Relaxed structures: Hf2Ta3NbC6

One point defect at a time was put into Hf2Ta3NbC6: Hf vacancy (site 2 of 2); Hf-on-Ta antisite (site 3 of 3). The perfect cell has 24 atoms. Its lattice was held, and the atoms relaxed.

Hf2Ta3NbC6 (Pm), relaxed in PBEsol:
{"group": "Pm", "cell": {"a": 5.505, "b": 3.178, "c": 7.779, "beta": 90.01}, "sites": [["C", "1a", 0.0018, 0, 0.5006], ["C", "1a", 0.3318, 0, 0.1739], ["C", "1a", 0.6665, 0, 0.8254], ["C", "1b", 0.1667, 0.5, 0.8254], ["C", "1b", 0.4982, 0.5, 0.5015], ["C", "1b", 0.8349, 0.5, 0.173], ["Hf", "1a", 0.9997, 0, 0], ["Hf", "1b", 0.5004, 0.5, 0.001], ["Nb", "1a", 0.6669, 0, 0.3385], ["Ta", "1a", 0.3338, 0, 0.662], ["Ta", "1b", 0.1664, 0.5, 0.3375], ["Ta", "1b", 0.8329, 0.5, 0.6612]]}

A neutral Hf vacancy (site 2 of 2) in Hf2Ta3NbC6 (Pm), 24-atom cell, relaxed in r2SCAN:
23
Lattice="0 -6.395 0 5.5407 -3.1975 -0.0006 -0.0009 3.1975 7.8206" pbc="T T T"
C 4.617 -7.994 1.355
C 1.827 -6.428 1.429
C 4.657 -4.796 1.421
C 1.827 -3.165 1.429
Ta 3.67 -6.363 2.56
Ta 0.96 -4.796 2.589
Ta 3.67 -3.23 2.56
Ta 0.933 -1.599 2.674
C 5.53 -6.409 3.904
C 2.772 -4.796 3.888
C 5.53 -3.184 3.904
C 2.788 -1.599 3.907
Ta 4.607 -4.796 5.152
Ta 4.584 -1.599 5.231
Nb 1.871 -3.163 5.26
Nb 1.871 -0.034 5.26
C 3.719 -3.232 6.399
C 0.876 -1.599 6.411
C 3.719 0.034 6.399
C 0.913 1.599 6.484
Hf 0 0.001 7.819
Hf 2.767 1.599 7.816
Hf 0 3.197 7.819

A neutral Hf vacancy (site 2 of 2) in Hf2Ta3NbC6 (Pm), 24-atom cell, relaxed in PBEsol:
23
Lattice="0 -6.3551 0 5.5053 -3.1776 -0.0003 -0.0004 3.1776 7.7788" pbc="T T T"
C 4.588 -7.944 1.349
C 1.819 -6.381 1.409
C 4.62 -4.766 1.404
C 1.819 -3.152 1.409
Ta 3.65 -6.328 2.556
Ta 0.949 -4.766 2.581
Ta 3.65 -3.205 2.556
Ta 0.926 -1.589 2.658
C 5.497 -6.367 3.886
C 2.753 -4.766 3.876
C 5.497 -3.166 3.886
C 2.767 -1.589 3.885
Ta 4.579 -4.766 5.126
Nb 1.855 -3.15 5.22
Ta 4.559 -1.589 5.199
Nb 1.855 -0.028 5.22
C 3.69 -3.204 6.376
C 0.882 -1.589 6.384
C 3.69 0.026 6.376
C 0.91 1.589 6.443
Hf 0.001 -3.178 7.778
Hf 0.001 0 7.778
Hf 2.75 1.589 7.775

A neutral Hf-on-Ta antisite (site 3 of 3) in Hf2Ta3NbC6 (Pm), 24-atom cell, relaxed in r2SCAN:
24
Lattice="0 -6.395 0 5.5407 -3.1975 -0.0006 -0.0009 3.1975 7.8206" pbc="T T T"
C 4.631 -8.019 1.348
C 1.819 -6.395 1.347
C 4.631 -4.771 1.348
C 1.847 -3.197 1.365
Hf 3.693 -6.395 2.637
Ta 3.694 -3.197 2.644
Ta 0.925 -4.797 2.651
Ta 0.925 -1.598 2.651
C 2.769 -4.775 3.911
C 0.012 -3.197 3.92
C 5.529 -3.197 3.907
C 2.769 -1.62 3.911
Ta 4.619 -4.792 5.181
Nb 1.846 -3.197 5.193
Ta 4.619 -1.603 5.181
Nb 1.841 0 5.178
C 3.705 -3.197 6.465
C 0.913 -1.594 6.472
C 3.7 0 6.461
C 0.913 1.594 6.472
Hf 2.766 -4.797 7.811
Hf 0 -3.197 7.803
Hf 2.766 -1.597 7.811
Hf 0.002 0 7.814

A neutral Hf-on-Ta antisite (site 3 of 3) in Hf2Ta3NbC6 (Pm), 24-atom cell, relaxed in PBEsol:
24
Lattice="0 -6.3551 0 5.5053 -3.1776 -0.0003 -0.0004 3.1776 7.7788" pbc="T T T"
C 4.601 -7.969 1.34
C 1.807 -6.355 1.34
C 4.601 -4.742 1.34
C 1.835 -3.178 1.357
Hf 3.669 -6.355 2.623
Ta 0.919 -4.768 2.633
Ta 3.67 -3.178 2.627
Ta 0.919 -1.587 2.633
C 2.75 -4.746 3.894
C 0.014 -3.178 3.901
C 5.496 -3.178 3.887
C 2.75 -1.609 3.894
Ta 4.589 -4.762 5.156
Nb 1.835 -3.178 5.168
Ta 4.589 -1.593 5.156
Nb 1.83 0 5.154
C 3.68 -3.178 6.43
C 0.91 -1.585 6.434
C 3.675 0 6.425
C 0.91 1.585 6.434
Hf 0.001 -3.178 7.76
Hf 2.75 -1.588 7.771
Hf 0.002 0 7.773
Hf 2.75 1.588 7.771
